Magnetic moments of Zr5Fe4As4 (R3m)

The starting structure is that of Ti5Fe4Sb4 (R3m), with Ti replaced by Zr, and Sb replaced by As.

VASP relaxed the atoms and the lattice in PBE, with PBE PAW potentials (Fe_pv, As, Zr_sv), a 520 eV cutoff, Gaussian smearing of 0.1 eV and 7×7×7 k-points along the computed cell's own vectors. The spins are collinear and spin–orbit coupling is left out, so no moment has an orbital part. An atom's moment is the part within a sphere round it, so the atoms' moments needn't add up to the cell's. In a test, a search of spin orders like the one below ended with antiparallel spins for three in four known antiferromagnets, and with parallel ones for seven in eight ferromagnets.

Computing times, on virtual CPUs of a shared server
Method | k-points | Work | Runs | Total CPU time
PBE (VASP) | 7×7×7 | 1 cell of 13 atoms, relaxed | 7 | 38 h
A total includes any relaxation, mostly from another method's geometry, and further runs for band edges, spin states, other properties or references, whose cells and meshes can differ.

The PBE formation energy is against the pure elements, each relaxed by the same method, and has no fitted corrections. In a test on known compounds, such values lay typically 0.05 eV per atom from measured enthalpies, and over 0.18 in one case of ten. It doesn't show whether the crystal is stable against other compounds.

Net spin moment of the 13-atom cell: PBE gives 0.01 μB
Formation energy: PBE gives −0.518 eV/atom
Volume: PBE gives 17.18 Å³ per atom

In PBE the state given has no atom with a moment of 0.1 μB or more, and no gap or one of under 0.1 eV. Its spins started with sizes of 3 μB on Fe. The crystal was first relaxed from a start with parallel spins, and two other patterns of signs were then tried at that geometry. The first state is the one given. The nearest other had antiparallel spins that cancel, and lay within 1 meV per atom of Fe of it, above or below. So small a difference leaves the true order open. The relaxation kept the symmetry of the atoms and their starting spins. Any distortions of under 0.02 Å were then averaged out.

The crystal is trigonal, R3m (No. 160, hexagonal axes), with a = 4.133 Å, c = 45.293 Å. These and the sites are of the conventional cell, and the computed one has 13 atoms.

Element | Site | Position | Spin moment in PBE (μB)
Fe | 3a | 0, 0, 0.4973 | 0.00
Fe | 3a | 0, 0, 0.7526 | 0.00
Fe | 3a | 0, 0, 0.9912 | 0.00
Fe | 3a | 0, 0, 0.2407 | 0.01
As | 3a | 0, 0, 0.3323 | 0.00
As | 3a | 0, 0, 0.5520 | 0.00
As | 3a | 0, 0, 0.8125 | 0.00
As | 3a | 0, 0, 0.0731 | 0.00
Zr | 3a | 0, 0, 0.4416 | 0.00
Zr | 3a | 0, 0, 0.6989 | 0.00
Zr | 3a | 0, 0, 0.9206 | 0.00
Zr | 3a | 0, 0, 0.1825 | 0.00
Zr | 3a | 0, 0, 0.6297 | 0.00